Relaxed structures: BN

A uniaxial stress strained BN along [1-100]. Positive strain is tensile. The atoms and the rest of the lattice relaxed, so that the only stress is the imposed one.

BN (P63mc), -1% uniaxial strain along [1-100], relaxed in LDA (VASP):
{"group": "Cmc2_1", "cell": {"a": 2.531, "b": 4.333, "c": 4.183}, "sites": [["B", "4a", 0, 0.3333, 0.5004], ["N", "4a", 0, 0.3328, 0.8746]]}

BN (P63mc), +1% uniaxial strain along [1-100], relaxed in LDA (VASP):
{"group": "Cmc2_1", "cell": {"a": 2.523, "b": 4.421, "c": 4.179}, "sites": [["B", "4a", 0, 0.3333, 0.0002], ["N", "4a", 0, 0.3338, 0.3748]]}

BN (P63mc), +2% uniaxial strain along [1-100], relaxed in LDA (VASP):
{"group": "Cmc2_1", "cell": {"a": 2.52, "b": 4.465, "c": 4.176}, "sites": [["B", "4a", 0, 0.3332, 0.0002], ["N", "4a", 0, 0.3342, 0.3748]]}

BN (P63mc), +2% uniaxial strain along [1-100], other dimensions held, relaxed in LDA (VASP):
{"group": "Cmc2_1", "cell": {"a": 2.527, "b": 4.465, "c": 4.181}, "sites": [["B", "4a", 0, 0.3332, 0.0002], ["N", "4a", 0, 0.3341, 0.3748]]}
